Magnetic moments of Hf10MnSb5 (I422)

The starting structure is Materials Project mp-1224484.

Method
VASP relaxed the atoms and the lattice in PBE, with PBE PAW potentials (Mn_pv, Sb, Hf_pv), a 520 eV cutoff, Gaussian smearing of 0.1 eV and 5×5×5 k-points along the computed cell's own vectors. The spins are collinear and spin–orbit coupling is left out, so no moment has an orbital part. An atom's moment is the part within a sphere round it, so the atoms' moments needn't add up to the cell's. In a test, such moments on V to Ni lay typically 0.2 to 0.4 μB from measured ordered moments.

Computing times, on virtual CPUs of a shared server
Method | k-points | Work | Runs | Total CPU time
PBE (VASP) | 5×5×5 | 1 cell of 16 atoms, relaxed | 3 | 87 min
A total includes any relaxation, mostly from another method's geometry, and further runs for band edges, spin states, other properties or references, whose cells and meshes can differ.

The PBE formation energy is against the pure elements, each relaxed by the same method, and has no fitted corrections. In a test on known compounds, such values lay typically 0.05 eV per atom from measured enthalpies, and over 0.18 in one case of ten. It doesn't show whether the crystal is stable against other compounds.

Results
Property | Method and value
Net spin moment of the 16-atom cell | PBE gives 1.56 μB
Formation energy | PBE gives −0.437 eV/atom
Volume | PBE gives 21.11 Å³ per atom

In PBE the state given has parallel spins, and no gap or one of under 0.1 eV. Its spins started with sizes of 4 μB on Mn. The crystal was relaxed from a start with parallel spins. No other order was tried, so the true one is left open. The relaxation kept the symmetry of the atoms and their starting spins. Any distortions of under 0.02 Å were then averaged out.

Structure
The crystal is tetragonal, I422 (No. 97), with a = 11.023 Å, c = 5.559 Å. These and the sites are of the conventional cell, and the computed one has 16 atoms.

Element | Site | Position | Spin moment in PBE (μB)
Mn | 2b | 0, 0, 1/2 | 1.92
Sb | 8j | 0.1641, 0.3359, 1/4 | 0.00
Sb | 2a | 0, 0, 0 | −0.01
Hf | 16k | 0.2151, 0.0756, 0.2613 | −0.05
Hf | 4c | 0, 1/2, 0 | 0.04